Relaxed structures: Ti4InN2S

In Ti4InN2S, every N atom was replaced by C or O. Each began in the structure of Ti4InN2S, and the atoms and the lattice relaxed within its symmetry.

Ti4InN2S (P-6m2), relaxed in MS0 (VASP):
{"group": "P-6m2", "cell": {"a": 3.136, "c": 12.466}, "sites": [["In", "1e", "2/3", "1/3", 0], ["N", "2h", "1/3", "2/3", 0.2728], ["S", "1b", 0, 0, 0.5], ["Ti", "2g", 0, 0, 0.1888], ["Ti", "2i", "2/3", "1/3", 0.3641]]}

Ti4InC2S (P-6m2), relaxed in PBEsol (our DFT code):
{"group": "P-6m2", "cell": {"a": 3.135, "c": 12.581}, "sites": [["C", "2h", "1/3", "2/3", 0.2753], ["In", "1e", "2/3", "1/3", 0], ["S", "1b", 0, 0, 0.5], ["Ti", "2g", 0, 0, 0.1899], ["Ti", "2i", "2/3", "1/3", 0.3665]]}

Ti4InC2S (P-6m2), relaxed in MS0 (VASP):
{"group": "P-6m2", "cell": {"a": 3.167, "c": 12.65}, "sites": [["C", "2h", "1/3", "2/3", 0.2746], ["In", "1e", "2/3", "1/3", 0], ["S", "1b", 0, 0, 0.5], ["Ti", "2g", 0, 0, 0.1884], ["Ti", "2i", "2/3", "1/3", 0.3655]]}

Ti4InC2S (P-6m2), relaxed in r2SCAN+rVV10 (our DFT code):
{"group": "P-6m2", "cell": {"a": 3.157, "c": 12.639}, "sites": [["C", "2h", "1/3", "2/3", 0.2752], ["In", "1e", "2/3", "1/3", 0], ["S", "1b", 0, 0, 0.5], ["Ti", "2g", 0, 0, 0.1896], ["Ti", "2i", "2/3", "1/3", 0.3658]]}

Ti4InO2S (P-6m2), relaxed in PBEsol (our DFT code):
{"group": "P-6m2", "cell": {"a": 3.15, "c": 12.143}, "sites": [["In", "1e", "2/3", "1/3", 0], ["O", "2h", "1/3", "2/3", 0.2724], ["S", "1b", 0, 0, 0.5], ["Ti", "2g", 0, 0, 0.1912], ["Ti", "2i", "2/3", "1/3", 0.364]]}

Ti4InO2S (P-6m2), relaxed in r2SCAN+rVV10 (our DFT code):
{"group": "P-6m2", "cell": {"a": 3.183, "c": 12.132}, "sites": [["In", "1e", "2/3", "1/3", 0], ["O", "2h", "1/3", "2/3", 0.2729], ["S", "1b", 0, 0, 0.5], ["Ti", "2g", 0, 0, 0.1911], ["Ti", "2i", "2/3", "1/3", 0.3629]]}

Ti4InO2S (P-6m2), held on the lattice of Ti4InN2S, relaxed in r2SCAN (our DFT code):
{"group": "P-6m2", "cell": {"a": 3.133, "c": 12.475}, "sites": [["In", "1e", "2/3", "1/3", 0], ["O", "2h", "1/3", "2/3", 0.2732], ["S", "1b", 0, 0, 0.5], ["Ti", "2g", 0, 0, 0.1895], ["Ti", "2i", "2/3", "1/3", 0.3653]]}

Ti4InO2S (P-6m2), held on the lattice of Ti4InN2S, relaxed in PBEsol (our DFT code):
{"group": "P-6m2", "cell": {"a": 3.101, "c": 12.408}, "sites": [["In", "1e", "2/3", "1/3", 0], ["O", "2h", "1/3", "2/3", 0.2725], ["S", "1b", 0, 0, 0.5], ["Ti", "2g", 0, 0, 0.1896], ["Ti", "2i", "2/3", "1/3", 0.3654]]}

Ti4InO2S (P-6m2), held on the lattice of Ti4InN2S, relaxed in r2SCAN+rVV10 (our DFT code):
{"group": "P-6m2", "cell": {"a": 3.123, "c": 12.45}, "sites": [["In", "1e", "2/3", "1/3", 0], ["O", "2h", "1/3", "2/3", 0.273], ["S", "1b", 0, 0, 0.5], ["Ti", "2g", 0, 0, 0.1889], ["Ti", "2i", "2/3", "1/3", 0.3652]]}
